Relaxed structures: LiCoO2

The amount of Pb in strained LiCoO2 was varied, by putting it in place of one Li atom in cells of 64, 32 and 16 atoms. In each cell the atoms and the lattice normal to the strained plane relaxed.

Pb substituting for Li in LiCoO2 (R-3m), under +2% of biaxial strain in the (0001) plane, 6.25% Pb, spin-polarized, relaxed in PBE:
{"group": "R-3m", "cell": {"a": 11.62, "c": 14.376}, "sites": [["Co", "3b", 0, 0, 0.5], ["Co", "9d", 0, 0.5, 0.5], ["Co", "18g", 0, 0.2496, 0.5], ["Co", "18h", 0.0844, 0.1688, 0.1739], ["Li", "9e", 0, 0.5, 0], ["Li", "18f", 0, 0.267, 0], ["Li", "18h", 0.0814, 0.1629, 0.6638], ["O", "6c", 0, 0, 0.2444], ["O", "18h", 0.0022, 0.5011, 0.7651], ["O", "18h", 0.0831, 0.1662, 0.4294], ["O", "18h", 0.0856, 0.1712, 0.8933], ["O", "36i", 0.0005, 0.2534, 0.7601], ["Pb", "3a", 0, 0, 0]]}

Pb substituting for Li in LiCoO2 (R-3m), under +2% of biaxial strain in the (0001) plane, 12.5% Pb, spin-polarized, relaxed in PBE:
{"group": "R-3m", "cell": {"a": 5.81, "c": 29.246}, "sites": [["Co", "6c", 0, 0, 0.2443], ["Co", "18h", 0.0043, 0.5022, 0.2461], ["Li", "3b", 0, 0, 0.5], ["Li", "9d", 0, 0.5, 0.5], ["Li", "9e", 0, 0.5, 0], ["O", "6c", 0, 0, 0.1205], ["O", "6c", 0, 0, 0.3836], ["O", "18h", 0.0034, 0.5017, 0.1219], ["O", "18h", 0.0202, 0.5101, 0.3866], ["Pb", "3a", 0, 0, 0]]}
